Relaxed structures: In5P4As

In In5P4As, every In atom was replaced by Al or Ga. Each began in the structure of In5P4As, and the atoms and the lattice relaxed within its symmetry.

In5P4As (I-4m2), relaxed in LAK (VASP):
{"group": "I-4m2", "cell": {"a": 4.261, "c": 30.08}, "sites": [["As", "2c", 0, 0.5, 0.25], ["In", "2b", 0, 0, 0.5], ["In", "4e", 0, 0, 0.0984], ["In", "4e", 0, 0, 0.303], ["P", "4f", 0, 0.5, 0.0492], ["P", "4f", 0, 0.5, 0.6476]]}

In5P4As (I-4m2), relaxed in WC (SIESTA):
{"group": "I-4m2", "cell": {"a": 4.212, "c": 29.696}, "sites": [["As", "2c", 0, 0.5, 0.25], ["In", "2b", 0, 0, 0.5], ["In", "4e", 0, 0, 0.0986], ["In", "4e", 0, 0, 0.3027], ["P", "4f", 0, 0.5, 0.0493], ["P", "4f", 0, 0.5, 0.6479]]}

Al5P4As (I-4m2), relaxed in LAK (VASP):
{"group": "I-4m2", "cell": {"a": 3.92, "c": 27.71}, "sites": [["Al", "2b", 0, 0, 0.5], ["Al", "4e", 0, 0, 0.0984], ["Al", "4e", 0, 0, 0.303], ["As", "2c", 0, 0.5, 0.25], ["P", "4f", 0, 0.5, 0.0492], ["P", "4f", 0, 0.5, 0.6477]]}

Al5P4As (I-4m2), relaxed in WC (SIESTA):
{"group": "I-4m2", "cell": {"a": 3.914, "c": 27.651}, "sites": [["Al", "2b", 0, 0, 0.5], ["Al", "4e", 0, 0, 0.0985], ["Al", "4e", 0, 0, 0.3029], ["As", "2c", 0, 0.5, 0.25], ["P", "4f", 0, 0.5, 0.0492], ["P", "4f", 0, 0.5, 0.6478]]}

Ga5P4As (I-4m2), relaxed in LAK (VASP):
{"group": "I-4m2", "cell": {"a": 3.934, "c": 27.882}, "sites": [["As", "2c", 0, 0.5, 0.25], ["Ga", "2b", 0, 0, 0.5], ["Ga", "4e", 0, 0, 0.0983], ["Ga", "4e", 0, 0, 0.303], ["P", "4f", 0, 0.5, 0.0492], ["P", "4f", 0, 0.5, 0.6477]]}

Ga5P4As (I-4m2), relaxed in WC (SIESTA):
{"group": "I-4m2", "cell": {"a": 3.902, "c": 27.572}, "sites": [["As", "2c", 0, 0.5, 0.25], ["Ga", "2b", 0, 0, 0.5], ["Ga", "4e", 0, 0, 0.0985], ["Ga", "4e", 0, 0, 0.303], ["P", "4f", 0, 0.5, 0.0492], ["P", "4f", 0, 0.5, 0.6478]]}

Ga5P4As (I-4m2), held on the lattice of In5P4As, relaxed in LAK (VASP):
{"group": "I-4m2", "cell": {"a": 4.261, "c": 30.077}, "sites": [["As", "2c", 0, 0.5, 0.25], ["Ga", "2b", 0, 0, 0.5], ["Ga", "4e", 0, 0, 0.0978], ["Ga", "4e", 0, 0, 0.3032], ["P", "4f", 0, 0.5, 0.0489], ["P", "4f", 0, 0.5, 0.6472]]}

Ga5P4As (I-4m2), held on the lattice of In5P4As, relaxed in WC (SIESTA):
{"group": "I-4m2", "cell": {"a": 4.212, "c": 29.7}, "sites": [["As", "2c", 0, 0.5, 0.25], ["Ga", "2b", 0, 0, 0.5], ["Ga", "4e", 0, 0, 0.0984], ["Ga", "4e", 0, 0, 0.3028], ["P", "4f", 0, 0.5, 0.0492], ["P", "4f", 0, 0.5, 0.6478]]}
